Computed properties of Rb2NaP (P63/mmc)

The starting structure is a calculated one, made by putting other elements into a structure from the Materials Project or the Crystallography Open Database and relaxing it with the learned potential PET-OMat.

How was it computed?
The geometry is from HSE06 (our DFT code, 420 eV cutoff) under symmetry constraints. Values from r2SCAN (our DFT code), the machine-learned potential PET-OMAD-S and rSCAN (GPAW) follow a separate relaxation.

Computing times, on virtual CPUs of a shared AMD EPYC server
Method | k-points | One run
HSE06 (our DFT code) | 6×6×2 | 50 s on 2 CPUs
r2SCAN (our DFT code) | 6×6×2 | 20 s on 1 CPU
rSCAN (GPAW) | 6×6×2 | not given
HLE17 (VASP) | 6×6×2 | not given
DD-RSH-CAM (VASP) | 3×3×1 | not given
PET-OMAD-S | n/a | under 1 s on 1 CPU
One run is the wall time to compute the 8-atom cell from scratch, at fixed geometry with those k-points, plus any analysis of its bands, orbitals and charges, which differs between methods. One run of DD-RSH-CAM (VASP) leaves out the run for its permittivity.

The formation energy's elemental references include orthorhombic P.

Where are the atoms?
Hexagonal, P63/mmc (No. 194), with a = 5.295 Å, c = 11.262 Å
Na 2b (0, 0, 1/4)
P 2c (1/3, 2/3, 1/4)
Rb 4f (2/3, 1/3, 0.0899)

What is known of its stability?
At 0 K, HSE06 finds no imaginary vibration at the zone centre.

What does the calculation predict?
Property | HSE06 | r2SCAN | PET-OMAD-S | rSCAN
Band gap (eV) | 0.83 | 0.65 | n/a | 0.59
Formation energy (eV/atom) | −0.250 | −0.360 | −0.231 | −0.325
Volume per atom (Å³) | 34.18 | 33.88 | 33.07 | 33.84
Bulk modulus (GPa) | n/a | n/a | 15 | n/a
Harmonic-mean electron mass (m_e) | n/a | 0.169 | n/a | 0.159
Shear modulus (GPa) | n/a | n/a | 9 | n/a
Debye temperature from elasticity (K) | n/a | n/a | 183 | n/a
Highest TO phonon at Γ (cm⁻¹) | 176 | 179 | 169 | n/a

In HSE06 the gap is direct. All-electron PBEsol in the program FLEUR disagrees on the band gap, giving 0.23 eV. The hybrid DD-RSH-CAM in the program VASP disagrees on the band gap, giving 1.16 eV.